Relaxed structures: VGeO4

One point defect at a time was put into VGeO4: V vacancy; V interstitial. The perfect cell has 30 atoms. Its lattice was held, and the atoms relaxed.

A neutral V vacancy in VGeO4 (I-4), 30-atom cell, spin-polarized, relaxed in r2SCAN:
{"group": "I-4", "cell": {"a": 11.458, "c": 8.131}, "sites": [["Ge", "2b", 0, 0, 0.5], ["Ge", "8g", 0.0685, 0.6925, 0.0167], ["O", "8g", 0.0202, 0.8093, 0.1614], ["O", "8g", 0.0521, 0.3717, 0.9568], ["O", "8g", 0.068, 0.8911, 0.6145], ["O", "8g", 0.1315, 0.3148, 0.3617], ["O", "8g", 0.1608, 0.7782, 0.8818], ["V", "8g", 0.1124, 0.1889, 0.2534]]}

A neutral V vacancy in VGeO4 (I-4), 30-atom cell, spin-polarized, relaxed in PBEsol:
{"group": "I-4", "cell": {"a": 11.667, "c": 8.065}, "sites": [["Ge", "2b", 0, 0, 0.5], ["Ge", "8g", 0.0756, 0.6953, 0.0025], ["O", "8g", 0.0236, 0.798, 0.1643], ["O", "8g", 0.0375, 0.3651, 0.9184], ["O", "8g", 0.0707, 0.896, 0.6178], ["O", "8g", 0.1277, 0.3136, 0.374], ["O", "8g", 0.1711, 0.789, 0.8846], ["V", "8g", 0.1061, 0.1937, 0.2573]]}

A neutral V interstitial in VGeO4 (I-4), 30-atom cell, spin-polarized, relaxed in r2SCAN:
31
Lattice="0 0 8.1309 -2.5621 -7.6862 4.0655 7.6862 -2.5621 4.0655" pbc="T T T"
O 1.189 -0.72 0.996
O 3.185 -1.399 2.836
Ge 2.559 -2.627 3.903
O -1.037 -3.267 4.788
O 3.902 -3.28 4.832
O 1.397 -1.937 5.024
V 5.142 -2.564 5.896
V 0.001 -7.665 5.954
V 0.105 -2.615 6.026
O 5.9 -3.779 6.962
O -0.515 -6.372 7.125
O 4.405 -6.261 7.162
O 0.652 -3.834 7.224
Ge 5.28 -5.036 8.021
Ge 0.042 -0.025 8.027
Ge 0.076 -5.158 8.222
O 3.806 -9.556 8.868
O 4.184 -4.335 9.181
O 1.253 -5.823 9.385
O -1.019 -4.621 9.501
V 2.89 -5.155 10.136
O 1.904 -8.999 11.029
O 7.094 -3.833 11.029
V 0.126 -5.44 11.142
O 3.45 -6.533 11.169
O -1.735 -6.392 11.217
O 1.802 -4.007 11.213
Ge 2.495 -7.695 12.052
O 0.998 -6.875 12.633
O 3.463 -8.321 13.345
V 4.916 -7.664 14.253

A neutral V interstitial in VGeO4 (I-4), 30-atom cell, spin-polarized, relaxed in PBEsol:
31
Lattice="0 0 8.0654 -2.6089 -7.8266 4.0327 7.8266 -2.6089 4.0327" pbc="T T T"
O 1.224 -0.722 1.023
O 3.209 -1.434 2.79
Ge 2.569 -2.681 3.858
O 3.966 -3.287 4.78
O 1.418 -1.99 5.006
V 5.225 -2.601 5.826
V 0.034 -7.819 5.888
V 0.094 -2.617 6
O 5.927 -3.859 6.862
O -0.455 -6.494 7.01
O 4.568 -6.43 7.104
O 0.622 -3.867 7.179
Ge 5.343 -5.113 7.969
Ge 0.06 -0.02 7.999
Ge 0.092 -5.255 8.121
O 3.891 -9.738 8.823
O 6.708 -5.826 8.86
O 4.14 -4.45 9.068
O 1.29 -5.92 9.313
O -1.019 -4.833 9.457
V 2.876 -5.224 10.08
O 2.016 -9.153 10.929
O 7.245 -3.848 10.931
V 0.123 -5.707 11
O 3.484 -6.587 11.072
O 1.796 -4.103 11.125
O -1.729 -6.499 11.161
Ge 2.577 -7.815 11.948
O 1.015 -7.052 12.482
O 3.607 -8.396 13.248
V 5.058 -7.829 14.182
